Crystal record: CaPt2Ga2 (P4/nmm)

The starting structure is a calculated one from the Open Quantum Materials Database.

Method
We optimised the atoms and lattice with plane-wave r2SCAN in our DFT code, keeping the symmetry. We then ran the hybrid HISS+SOC (our DFT code) on the result. For comparison we relaxed it with PBEsol (our DFT code) and the machine-learned potential PET-MAD-S 1.6.

Computing times, on virtual CPUs of a shared AMD EPYC server
Method | k-points | One run
r2SCAN (our DFT code) | 8×8×3 | 49 s on 1 CPU
r2SCAN (VASP) | 8×8×3 | not given
PBEsol (our DFT code) | 8×8×3 | 36 s on 1 CPU
r2SCAN+rVV10 (our DFT code) | 8×8×3 | 35 s on 1 CPU
HSE06 (our DFT code) | 8×8×3 | 51 s on 8 CPUs
HISS+SOC (our DFT code) | 8×8×3 | 11 min on 16 CPUs
PET-MAD-S 1.6 | n/a | under 1 s on 1 CPU
One run is the wall time to compute the 10-atom cell from scratch, at fixed geometry with those k-points, plus any analysis of its bands, orbitals and charges, which differs between methods.

HISS+SOC tends to make a metal's bands too wide and its moments too large, so a GGA is often nearer to measurement. HISS is a doubly range-separated hybrid on PBE, with exact exchange only at middle range. The density of states is a broadened average over interpolated bands, and can be 20% or more from the value at the Fermi level itself.

Structure
The crystal is tetragonal (P4/nmm). Its primitive cell in fractional coordinates:
a, b, c = 4.133, 4.133, 10.861 Å; α, β, γ = 90°, 90°, 90°
Ca 0.5 0 0.2492
Ca 0 0.5 0.7508
Ga 0 0 0.5
Ga 0.5 0.5 0.5
Ga 0.5 0 0.8665
Ga 0 0.5 0.1335
Pt 0 0 0
Pt 0.5 0.5 0
Pt 0.5 0 0.6367
Pt 0 0.5 0.3633

Stability
At 0 K, PBEsol finds no imaginary vibration at the zone centre.

Properties
Property | r2SCAN | PBEsol | HISS+SOC | PET-MAD-S 1.6
Formation energy (eV/atom) | −0.953 | −0.867 | n/a | −0.945
Volume per atom (Å³) | 18.55 | 18.27 | n/a | 18.77
Bulk modulus (GPa) | n/a | 120 | n/a | 94
Density of states at E_F (states/eV per atom) | 0.42 | 0.43 | 0.33 | n/a
Shear modulus (GPa) | n/a | 32 | n/a | 21
Debye temperature from elasticity (K) | n/a | 225 | n/a | 181
Highest phonon at Γ (cm⁻¹) | n/a | 247 | n/a | 225

It has no band gap in r2SCAN. It has none in HSE06 or HISS+SOC either.